Relaxed structures: NbCo3

In NbCo3, one Nb atom in 6 was replaced by Ti or W. All runs used one cell of 24 atoms, in which the atoms and the lattice relaxed.

Ti substituting for Nb in NbCo3 (P63/mmc), 1 in 6, spin-polarized, relaxed in PBE (Quantum ESPRESSO) (doubtful):
{"group": "R32", "cell": {"a": 8.952, "c": 12.492}, "sites": [["Co", "9d", 0, 0.4916, 0], ["Co", "9e", 0, 0.1746, 0.5], ["Co", "18f", 0.0001, 0.1729, 0.8339], ["Co", "18f", 0.0018, 0.4936, 0.6663], ["Nb", "6c", 0, 0, 0.3338], ["Nb", "9e", 0, 0.6669, 0.5], ["Ti", "3a", 0, 0, 0]]}

W substituting for Nb in NbCo3 (P63/mmc), 1 in 6, relaxed in PBE (Quantum ESPRESSO):
{"group": "R32", "cell": {"a": 8.928, "c": 12.405}, "sites": [["Co", "9d", 0, 0.4908, 0], ["Co", "9e", 0, 0.1764, 0.5], ["Co", "18f", 0.0007, 0.1733, 0.8344], ["Co", "18f", 0.0026, 0.4932, 0.6665], ["Nb", "6c", 0, 0, 0.3344], ["Nb", "9e", 0, 0.6676, 0.5], ["W", "3a", 0, 0, 0]]}
